Relaxed structures: TiO2

A uniaxial stress strained TiO2 along [1-100]. Positive strain is tensile. The atoms and the rest of the lattice relaxed, so that the only stress is the imposed one.

TiO2 (P3121), -0.8% uniaxial strain along [1-100], relaxed in PBEsol (VASP):
{"group": "C2", "cell": {"a": 9.814, "b": 5.724, "c": 6.297, "beta": 90.02}, "sites": [["O", "4c", 0.1031, 0.6787, 0.8287], ["O", "4c", 0.1089, 0.3162, 0.1628], ["O", "4c", 0.2123, 0.0051, 0.5037], ["Ti", "2a", 0, 0.4973, 0], ["Ti", "4c", 0.2485, 0.7514, 0.6655]]}

TiO2 (P3121), +0.8% uniaxial strain along [1-100], relaxed in PBEsol (VASP):
{"group": "C2", "cell": {"a": 9.973, "b": 5.699, "c": 6.249, "beta": 90.02}, "sites": [["O", "4c", 0.1046, 0.3214, 0.1694], ["O", "4c", 0.1086, 0.6833, 0.8368], ["O", "4c", 0.2129, 0.9953, 0.4964], ["Ti", "2a", 0, 0.5025, 0], ["Ti", "4c", 0.2489, 0.2488, 0.3322]]}

TiO2 (P3121), +1.6% uniaxial strain along [1-100], relaxed in PBEsol (VASP):
{"group": "C2", "cell": {"a": 10.052, "b": 5.688, "c": 6.225, "beta": 90.06}, "sites": [["O", "4c", 0.1055, 0.3213, 0.1681], ["O", "4c", 0.1082, 0.683, 0.8363], ["O", "4c", 0.2133, 0.9956, 0.4964], ["Ti", "2a", 0, 0.5024, 0], ["Ti", "4c", 0.2492, 0.2489, 0.331]]}

TiO2 (P3121), +1.6% uniaxial strain along [1-100], other dimensions held, relaxed in PBEsol (VASP):
{"group": "C2", "cell": {"a": 10.052, "b": 5.712, "c": 6.273, "beta": 90.0}, "sites": [["O", "4c", 0.1067, 0.3219, 0.1671], ["O", "4c", 0.108, 0.6799, 0.835], ["O", "4c", 0.2144, 0.9981, 0.4985], ["Ti", "2a", 0, 0.501, 0], ["Ti", "4c", 0.2496, 0.2495, 0.3315]]}
